Relaxed structures: TlCl

In TlCl, every Tl atom was replaced by Li, Na or In. Each began in the structure of TlCl, and the atoms and the lattice relaxed within its symmetry.

TlCl (Fm-3m), relaxed in WC (ABINIT):
{"group": "Fm-3m", "cell": {"a": 6.33}, "sites": [["Cl", "4b", 0, 0, 0.5], ["Tl", "4a", 0, 0, 0]]}

LiCl (Fm-3m), relaxed in WC (ABINIT):
{"group": "Fm-3m", "cell": {"a": 5.078}, "sites": [["Cl", "4b", 0, 0, 0.5], ["Li", "4a", 0, 0, 0]]}

NaCl (Fm-3m), relaxed in WC (ABINIT):
{"group": "Fm-3m", "cell": {"a": 5.636}, "sites": [["Cl", "4b", 0, 0, 0.5], ["Na", "4a", 0, 0, 0]]}

InCl (Fm-3m), unstable to distortion according to a learned potential, relaxed in r2SCAN (VASP):
{"group": "Fm-3m", "cell": {"a": 6.381}, "sites": [["Cl", "4b", 0, 0, 0.5], ["In", "4a", 0, 0, 0]]}
